Relaxed structures: ZrTaC2

Films of ZrTaC2 with (110) faces were cut to different thicknesses. Each has the bulk's composition, and bare surfaces. Indices refer to the conventional cell of the ordered crystal (P4/mmm). On the cubic axes of the simpler crystal in which Zr and Ta aren't told apart, (110) is of the type {100}. The in-plane lattice was held at the bulk's, and all atoms relaxed.

The (110) surface of ZrTaC2 (P4/mmm), 4.6 Å film, relaxed in PBE (GPAW):
8
Lattice="4.5606 0 0 0 4.5876 0 0 0 15.2938" pbc="T T F"
C 0 0 6.492
Zr 0 2.294 6.502
C 2.28 2.294 6.507
Ta 2.28 0 6.658
Ta 2.28 2.294 8.635
Zr 0 0 8.792
C 2.28 0 8.786
C 0 2.294 8.801

The (110) surface of ZrTaC2 (P4/mmm), 6.9 Å film, relaxed in PBE (GPAW):
12
Lattice="4.5606 0 0 0 4.5876 0 0 0 17.5876" pbc="T T F"
C 0 0 6.463
Zr 0 2.294 6.53
C 2.28 2.294 6.51
Ta 2.28 0 6.693
Zr 0 0 8.794
C 2.28 0 8.794
C 0 2.294 8.794
Ta 2.28 2.294 8.794
Ta 2.28 0 10.895
C 0 0 11.125
Zr 0 2.294 11.057
C 2.28 2.294 11.078

The (110) surface of ZrTaC2 (P4/mmm), 9.2 Å film, relaxed in PBE (GPAW):
16
Lattice="4.5606 0 0 0 4.5876 0 0 0 19.8814" pbc="T T F"
C 0 0 6.468
Zr 0 2.294 6.529
C 2.28 2.294 6.527
Ta 2.28 0 6.683
C 0 2.294 8.741
Zr 0 0 8.826
C 2.28 0 8.761
Ta 2.28 2.294 8.841
Ta 2.28 0 11.041
C 0 0 11.14
Zr 0 2.294 11.056
C 2.28 2.294 11.121
Ta 2.28 2.294 13.198
Zr 0 0 13.352
C 2.28 0 13.355
C 0 2.294 13.413
